Relaxed structures: InP

In InP, every In atom was replaced by B, Al, Sc or Ga. Each began in the structure of InP, and the atoms and the lattice relaxed within its symmetry.

ScP (P63/mmc), relaxed in PBEsol (VASP):
{"group": "P6_3/mmc", "cell": {"a": 4.471, "c": 5.177}, "sites": [["P", "2c", "1/3", "2/3", 0.25], ["Sc", "2d", "1/3", "2/3", 0.75]]}

ScP (P63mc), held on the lattice of InP, relaxed in PBEsol (VASP):
{"group": "P6_3mc", "cell": {"a": 4.149, "c": 6.808}, "sites": [["P", "2b", "1/3", "2/3", 0.379], ["Sc", "2b", "1/3", "2/3", 0.001]]}
